Computed properties of Ru2Br3I3 (Amm2)

The starting structure is that of RuBr3 (P6_3/mcm), with half of the Br replaced by I in one ordered arrangement.

The geometry is from PBE+D3(BJ) (VASP, 450 eV cutoff) under symmetry constraints.

Computing times, on virtual CPUs of a shared server
Method | k-points | One run
PBE+D3(BJ) (VASP) | 7×7×7 | 2.9 min on 2 CPUs
One run is the wall time to compute the 8-atom cell from scratch, at fixed geometry with those k-points, plus any analysis of its bands, orbitals and charges, which differs between methods.

The density of states is a broadened average over interpolated bands, and can be 20% or more from the value at the Fermi level itself. The formation energy's elemental references include the Br2 molecule and the I2 molecule. The k-mesh alone can make changes of about 3% in the density of states, so its trend here is hardly resolved.

The crystal is orthorhombic (Amm2). Its primitive cell in JSON:
{"lattice_angstrom": [[0.0, 0.0, 5.9757], [-6.6378, 0.0, 0.0], [3.2874, -5.7666, 0.0]], "species": ["Br", "Br", "Br", "Ru", "Ru", "I", "I", "I"], "fractional": [[0.0, 0.9928, 0.6859], [0.0, 0.6859, 0.9928], [0.5, 0.6885, 0.6885], [0.7508, 0.9982, 0.9982], [0.2492, 0.9982, 0.9982], [0.5, 0.3214, 0.9888], [0.5, 0.9888, 0.3214], [0.0, 0.3261, 0.3261]]}

Method | Formation energy (eV/atom) | Volume per atom (Å³) | Density of states at E_F (states/eV per atom)
PBE+D3(BJ) | −0.448 | 28.59 | 0.77

It has no band gap in PBE+D3(BJ), and the states at the Fermi level are mainly Ru d.